Crystal record: WMoSb2I2 (P-6m2)

This crystal was modelled from WMoAs2I2 (P-6m2; itself made from MoTe2 by substitution) by replacing As by Sb.

rev-vdW-DF2: plane-wave DFT (VASP), gave the structure

Computing times, on virtual CPUs of a shared server
Method | k-points | One run
rev-vdW-DF2 (VASP) | 12×12×3 | 1.7 min on 2 CPUs
One run is the wall time to compute the 6-atom cell from scratch, at fixed geometry with those k-points, plus any analysis of its bands, orbitals and charges, which differs between methods.

A machine-learned potential finds that this structure, once disturbed, distorts and gains at least 221 meV per atom. The density of states is a broadened average over interpolated bands, and can be 20% or more from the value at the Fermi level itself. The formation energy's elemental references include the I2 molecule.

The crystal is hexagonal (P-6m2). Its primitive cell in extended XYZ format, in Å:
6
Lattice="3.3982 0 0 -1.6991 2.9429 0 0 0 14.6169" pbc="T T T"
Sb 0 1.962 12.623
Sb 0 1.962 1.994
Mo 0 1.962 7.308
I 0 0 5.298
I 0 0 9.319
W 0 0 0

Formation energy (eV/atom): rev-vdW-DF2 gives 0.293
Volume per atom (Å³): rev-vdW-DF2 gives 24.36
Density of states at E_F (states/eV per atom): rev-vdW-DF2 gives 1.05

It has no band gap in rev-vdW-DF2, and the states at the Fermi level are mainly Mo d and W d. Local-orbital rev-vdW-DF2 in the program CP2K disagrees on the formation energy, giving 0.433 eV/atom.

In rev-vdW-DF2 it is unstable against its elements.